Crystal record: Li2BaSrF6 (P4/mmm)

The starting structure is that of LiBaH3 (Pm-3m), with H replaced by F and half of the Ba replaced by Sr in one ordered arrangement.

How was it computed?
PBEsol: plane-wave DFT (VASP), gave the structure
SevenNet-0: machine-learned potential, relaxed for itself

What does the calculation predict?
Property | Method and value
Formation energy (eV/atom) | PBEsol gives −3.510, SevenNet-0 gives −3.453
Mean static permittivity | PBEsol gives 21.5
Bulk modulus (GPa) | PBEsol gives 81, SevenNet-0 gives 68
Mean electronic permittivity | PBEsol gives 2.58
Shear modulus (GPa) | PBEsol gives 49, SevenNet-0 gives 39

What is known of its stability?
At 0 K, PBEsol finds no imaginary vibration at the zone centre, though SevenNet-0 finds a vibration that is very soft or unstable.

Where are the atoms?
data_Li2BaSrF6
_symmetry_space_group_name_H-M 'P4/mmm'
_symmetry_Int_Tables_number 123
_cell_length_a 3.895
_cell_length_b 3.895
_cell_length_c 7.787
_cell_angle_alpha 90
_cell_angle_beta 90
_cell_angle_gamma 90
loop_
_atom_site_label
_atom_site_fract_x
_atom_site_fract_y
_atom_site_fract_z
Li1 0.5 0.5 0.2585
F1 0 0.5 0.2602
F2 0.5 0.5 0
F3 0.5 0.5 0.5
Sr1 0 0 0.5
Ba1 0 0 0

Li has 6 F at 1.88 to 2.01 Å.

Computing times, on virtual CPUs of a shared server
Method | k-points | One run
PBEsol (VASP) | 6×6×3 | not given
HSE06@PBE (GPAW) | 4×4×2 | 2.6 min on 2 CPUs
SevenNet-0 | n/a | under 1 s on 1 CPU
One run is the wall time to compute the 10-atom cell from scratch, at fixed geometry with those k-points, plus any analysis of its bands, orbitals and charges, which differs between methods.